Computed properties of GdAgS2 (I41md)

This crystal was built from ErAgS2 (I41md) by replacing Er by Gd.

We optimised the atoms and lattice with plane-wave PBEsol in VASP, keeping the symmetry. We then ran the hybrid HSE06 (our DFT code) and LDA+U (our DFT code; an effective U of 6 eV on Er f and 6 eV on Gd f (orthogonalised atomic orbitals)) on the result.

Computing times, on virtual CPUs of a shared AMD EPYC server
Method | k-points | One run
PBEsol (VASP) | 8×8×8 | not given
LDA+U (our DFT code) | 8×8×8 | 3.3 min on 1 CPU
r2SCAN (our DFT code) | 8×8×8 | 85 s on 6 CPUs
HSEsol (our DFT code) | 4×4×4 | 3.3 min on 4 CPUs
HSE06 (our DFT code) | 8×8×8 | 12 min on 16 CPUs
HSE06 (VASP) | 4×4×4 | not given
One run is the wall time to compute the 8-atom cell from scratch, at fixed geometry with those k-points, plus any analysis of its bands, orbitals and charges, which differs between methods.

A machine-learned potential finds that this structure, once disturbed, distorts and gains at least 35 meV per atom. The formation energy's elemental references include the S8 molecule. PBEsol: Without U the 4f levels lie too near the Fermi level. HSE06: An open 4f shell can settle in one of several states, which need not be the lowest. LDA+U: An open 4f shell can settle in one of several states, which need not be the lowest. The spins were started parallel, and another order may lie lower.

The crystal is tetragonal (I41md). Its primitive cell in extended XYZ format, in Å:
8
Lattice="-5.3833 0 0 0 5.3833 0 2.6917 -2.6917 -5.9223" pbc="T T T"
S -2.692 2.692 -3.239
S -2.692 0 -0.278
S 0 0 -3.666
S 0 2.692 -0.705
Ag -2.692 2.692 -5.861
Ag -2.692 0 -2.899
Gd -2.692 2.692 -0.47
Gd 0 2.692 -3.431

Band gap (eV): PBEsol gives 0.76, HSE06 gives 1.91, LDA+U gives 0.65
Formation energy (eV/atom): PBEsol gives −1.332
Spin moment per atom (μB): PBEsol gives 1.75, HSE06 gives 1.75, LDA+U gives 1.75
Volume per atom (Å³): PBEsol gives 21.45

In PBEsol the valence edge is mainly S p and Ag d; the conduction edge is mainly Gd f.

At 0 K, r2SCAN in our DFT code finds a vibration that is very soft or unstable.